Relaxed structures: NbCrN

One point defect at a time was put into NbCrN: N vacancy; Nb vacancy. The perfect cell has 24 atoms. Its lattice was held, and the atoms relaxed.

NbCrN (P4/nmm), relaxed in OFR2 (VASP):
{"group": "P4/nmm", "origin": 2, "cell": {"a": 3.0, "c": 7.306}, "sites": [["Cr", "2c", 0.25, 0.25, 0.0845], ["N", "2c", 0.25, 0.25, 0.363], ["Nb", "2c", 0.25, 0.25, 0.6781]]}

NbCrN (P4/nmm), relaxed in r2SCAN+SOC (our DFT code):
{"group": "P4/nmm", "origin": 2, "cell": {"a": 3.01, "c": 7.352}, "sites": [["Cr", "2c", 0.25, 0.25, 0.0852], ["N", "2c", 0.25, 0.25, 0.3623], ["Nb", "2c", 0.25, 0.25, 0.6784]]}

A neutral N vacancy in NbCrN (P4/nmm), 24-atom cell, relaxed in r2SCAN (our DFT code):
{"group": "I4mm", "cell": {"a": 6.02, "c": 14.703}, "sites": [["Cr", "2a", 0, 0, 0.0406], ["Cr", "2a", 0, 0, 0.5405], ["Cr", "4b", 0, 0.5, 0.0426], ["Cr", "8c", 0.2491, 0.2491, 0.9581], ["N", "2a", 0, 0, 0.6765], ["N", "4b", 0, 0.5, 0.1814], ["N", "8c", 0.2497, 0.2497, 0.3195], ["Nb", "2a", 0, 0, 0.3355], ["Nb", "2a", 0, 0, 0.836], ["Nb", "4b", 0, 0.5, 0.3395], ["Nb", "8c", 0.2487, 0.2487, 0.1633]]}

A neutral N vacancy in NbCrN (P4/nmm), 24-atom cell, relaxed in PBEsol (our DFT code):
{"group": "I4mm", "cell": {"a": 5.999, "c": 14.533}, "sites": [["Cr", "2a", 0, 0, 0.0402], ["Cr", "2a", 0, 0, 0.5402], ["Cr", "4b", 0, 0.5, 0.0429], ["Cr", "8c", 0.2489, 0.2489, 0.958], ["N", "2a", 0, 0, 0.6754], ["N", "4b", 0, 0.5, 0.1808], ["N", "8c", 0.2497, 0.2497, 0.3204], ["Nb", "2a", 0, 0, 0.3339], ["Nb", "2a", 0, 0, 0.8337], ["Nb", "4b", 0, 0.5, 0.3375], ["Nb", "8c", 0.2482, 0.2482, 0.165]]}

A neutral N vacancy in NbCrN (P4/nmm), 24-atom cell, relaxed in OFR2 (VASP):
{"group": "I4mm", "cell": {"a": 5.999, "c": 14.612}, "sites": [["Cr", "2a", 0, 0, 0.0401], ["Cr", "2a", 0, 0, 0.5398], ["Cr", "4b", 0, 0.5, 0.0423], ["Cr", "8c", 0.249, 0.249, 0.9586], ["N", "2a", 0, 0, 0.6766], ["N", "4b", 0, 0.5, 0.1817], ["N", "8c", 0.2497, 0.2497, 0.3193], ["Nb", "2a", 0, 0, 0.335], ["Nb", "2a", 0, 0, 0.8355], ["Nb", "4b", 0, 0.5, 0.3395], ["Nb", "8c", 0.2482, 0.2482, 0.1635]]}

A neutral N vacancy in NbCrN (P4/nmm), 24-atom cell, relaxed in r2SCAN+SOC (our DFT code):
{"group": "I4mm", "cell": {"a": 6.019, "c": 14.704}, "sites": [["Cr", "2a", 0, 0, 0.0405], ["Cr", "2a", 0, 0, 0.5405], ["Cr", "4b", 0, 0.5, 0.0426], ["Cr", "8c", 0.2491, 0.2491, 0.9581], ["N", "2a", 0, 0, 0.6766], ["N", "4b", 0, 0.5, 0.1815], ["N", "8c", 0.2497, 0.2497, 0.3194], ["Nb", "2a", 0, 0, 0.3355], ["Nb", "2a", 0, 0, 0.8361], ["Nb", "4b", 0, 0.5, 0.3396], ["Nb", "8c", 0.2487, 0.2487, 0.1632]]}

A neutral Nb vacancy in NbCrN (P4/nmm), 24-atom cell, relaxed in r2SCAN (our DFT code):
{"group": "I4mm", "cell": {"a": 6.02, "c": 14.703}, "sites": [["Cr", "2a", 0, 0, 0.0388], ["Cr", "2a", 0, 0, 0.5405], ["Cr", "4b", 0, 0.5, 0.0408], ["Cr", "8c", 0.2472, 0.2472, 0.4573], ["N", "2a", 0, 0, 0.1758], ["N", "2a", 0, 0, 0.6782], ["N", "4b", 0, 0.5, 0.1799], ["N", "8c", 0.2448, 0.2448, 0.8202], ["Nb", "2a", 0, 0, 0.8432], ["Nb", "4b", 0, 0.5, 0.3368], ["Nb", "8c", 0.2458, 0.2458, 0.1654]]}

A neutral Nb vacancy in NbCrN (P4/nmm), 24-atom cell, relaxed in PBEsol (our DFT code):
{"group": "I4mm", "cell": {"a": 5.999, "c": 14.533}, "sites": [["Cr", "2a", 0, 0, 0.0383], ["Cr", "2a", 0, 0, 0.5412], ["Cr", "4b", 0, 0.5, 0.0408], ["Cr", "8c", 0.2471, 0.2471, 0.4568], ["N", "2a", 0, 0, 0.1754], ["N", "2a", 0, 0, 0.6788], ["N", "4b", 0, 0.5, 0.1792], ["N", "8c", 0.2479, 0.2479, 0.8208], ["Nb", "2a", 0, 0, 0.8404], ["Nb", "4b", 0, 0.5, 0.335], ["Nb", "8c", 0.2458, 0.2458, 0.1671]]}

A neutral Nb vacancy in NbCrN (P4/nmm), 24-atom cell, relaxed in OFR2 (VASP):
{"group": "I4mm", "cell": {"a": 5.999, "c": 14.612}, "sites": [["Cr", "2a", 0, 0, 0.0383], ["Cr", "2a", 0, 0, 0.5399], ["Cr", "4b", 0, 0.5, 0.0403], ["Cr", "8c", 0.2472, 0.2472, 0.4578], ["N", "2a", 0, 0, 0.1764], ["N", "2a", 0, 0, 0.6786], ["N", "4b", 0, 0.5, 0.18], ["N", "8c", 0.2463, 0.2463, 0.82], ["Nb", "2a", 0, 0, 0.8426], ["Nb", "4b", 0, 0.5, 0.3365], ["Nb", "8c", 0.2458, 0.2458, 0.1655]]}

A neutral Nb vacancy in NbCrN (P4/nmm), 24-atom cell, relaxed in r2SCAN+SOC (our DFT code):
{"group": "I4mm", "cell": {"a": 6.019, "c": 14.704}, "sites": [["Cr", "2a", 0, 0, 0.0388], ["Cr", "2a", 0, 0, 0.5404], ["Cr", "4b", 0, 0.5, 0.0408], ["Cr", "8c", 0.2472, 0.2472, 0.4573], ["N", "2a", 0, 0, 0.1758], ["N", "2a", 0, 0, 0.6782], ["N", "4b", 0, 0.5, 0.1799], ["N", "8c", 0.2448, 0.2448, 0.8202], ["Nb", "2a", 0, 0, 0.8433], ["Nb", "4b", 0, 0.5, 0.3368], ["Nb", "8c", 0.2458, 0.2458, 0.1653]]}
